Relaxed structures: Li8SiO6

In Li8SiO6, every Si atom was replaced by Ti, Ge or Sn. Each began in the structure of Li8SiO6, and the atoms and the lattice relaxed within its symmetry.

Li8TiO6 (P63cm), held on the lattice of Li8SiO6, relaxed in PBEsol (VASP):
{"group": "P6_3cm", "cell": {"a": 5.399, "c": 10.617}, "sites": [["Li", "4b", "1/3", "2/3", 0.4073], ["Li", "6c", 0, 0.3115, 0.2704], ["Li", "6c", 0, 0.4037, 0.6291], ["O", "2a", 0, 0, 0.172], ["O", "4b", "1/3", "2/3", 0.2184], ["O", "6c", 0, 0.3192, 0.4516], ["Ti", "2a", 0, 0, 0.4993]]}
